Relaxed structures: BN

In strained BN, one N atom in 16 was replaced by C, O or S. All runs used one cell of 32 atoms, in which the atoms and the lattice normal to the strained plane relaxed.

C substituting for N in BN (I-4m2), under -2% of biaxial strain in the (001) plane, 1 in 16, spin-polarized, relaxed in PBE (Quantum ESPRESSO):
{"group": "I-42m", "cell": {"a": 7.104, "c": 7.355}, "sites": [["B", "8i", 0.1248, 0.1248, 0.6254], ["B", "8i", 0.1254, 0.1254, 0.127], ["B", "16j", 0.1245, 0.3746, 0.8757], ["C", "2a", 0, 0, 0], ["N", "2b", 0, 0, 0.5], ["N", "4c", 0, 0.5, 0], ["N", "8i", 0.2492, 0.2492, 0.4995], ["N", "16j", 0.0002, 0.2512, 0.7486]]}

O substituting for N in BN (I-4m2), under -2% of biaxial strain in the (001) plane, 1 in 16, relaxed in PBE (Quantum ESPRESSO):
{"group": "I-42m", "cell": {"a": 7.104, "c": 7.354}, "sites": [["B", "8i", 0.1249, 0.1249, 0.6244], ["B", "8i", 0.1321, 0.1321, 0.1324], ["B", "16j", 0.1246, 0.3746, 0.8761], ["N", "2b", 0, 0, 0.5], ["N", "4c", 0, 0.5, 0], ["N", "8i", 0.2493, 0.2493, 0.0004], ["N", "16j", 0.0003, 0.2498, 0.2499], ["O", "2a", 0, 0, 0]]}

S substituting for N in BN (I-4m2), under -2% of biaxial strain in the (001) plane, 1 in 16, relaxed in PBE (Quantum ESPRESSO):
{"group": "I-42m", "cell": {"a": 7.104, "c": 7.517}, "sites": [["B", "8i", 0.1228, 0.1228, 0.6237], ["B", "8i", 0.1422, 0.1422, 0.1428], ["B", "16j", 0.123, 0.3758, 0.8774], ["N", "2b", 0, 0, 0.5], ["N", "4c", 0, 0.5, 0], ["N", "8i", 0.2462, 0.2462, 0.5013], ["N", "16j", 0.0012, 0.2536, 0.254], ["S", "2a", 0, 0, 0]]}
